Tetragonal Rh2Pt2Ni3Al7 from first principles

Rh2Pt2Ni3Al7 was derived from Ir2Pt2Ni3Al7 (P4/mmm; itself made from NiAl by substitution) by replacing Ir by Rh.

How was it computed?
r2SCAN: meta-GGA DFT (our DFT code), gave the structure
HSE06: hybrid DFT (our DFT code), relaxed for itself
PBEsol: plane-wave DFT (our DFT code), relaxed for itself

Computing times, on virtual CPUs of a shared AMD EPYC server
Method | k-points | One run
r2SCAN (our DFT code) | 11×11×2 | 79 s on 1 CPU
PBEsol (our DFT code) | 11×11×2 | 48 s on 1 CPU
MS-PBEl (VASP) | 11×11×2 | not given
r2SCAN+rVV10 (our DFT code) | 11×11×2 | 82 s on 2 CPUs
HSE06 (our DFT code) | 10×10×2 | 44 s on 8 CPUs
HISS (our DFT code) | 10×10×2 | 44 s on 8 CPUs
One run is the wall time to compute the 14-atom cell from scratch, at fixed geometry with those k-points, plus any analysis of its bands, orbitals and charges, which differs between methods.

The properties listed below are for a state with no moment on Ni. HSE06 tends to make a metal's bands too wide and its moments too large, so a GGA is often nearer to measurement. The density of states is a broadened average over interpolated bands, and can be 20% or more from the value at the Fermi level itself.

What does the calculation predict?
Property | r2SCAN | HSE06 | PBEsol
Formation energy (eV/atom) | −0.897 | −1.002 | −0.861
Volume per atom (Å³) | 12.94 | 12.90 | 12.88
Bulk modulus (GPa) | 195 | n/a | 193
Density of states within 0.4 eV of E_F (states/eV per atom) | 0.35 | 0.27 | 0.37
Shear modulus (GPa) | 70 | n/a | 66
Debye temperature from elasticity (K) | 400 | n/a | 391

It has no band gap in r2SCAN. It has none in HSE06 or HISS either.

What is known of its stability?
At 0 K, PBEsol finds no imaginary vibration at the zone centre.

Where are the atoms?
The crystal is tetragonal (P4/mmm). Its primitive cell in fractional coordinates:
a, b, c = 2.914, 2.914, 21.336 Å; α, β, γ = 90°, 90°, 90°
Al 0.5 0.5 0.697
Al 0.5 0.5 0.8549
Al 0.5 0.5 0
Al 0.5 0.5 0.1451
Al 0.5 0.5 0.303
Al 0.5 0.5 0.4343
Al 0.5 0.5 0.5657
Ni 0 0 0.631
Ni 0 0 0.369
Ni 0 0 0.5
Rh 0 0 0.9269
Rh 0 0 0.0731
Pt 0 0 0.776
Pt 0 0 0.224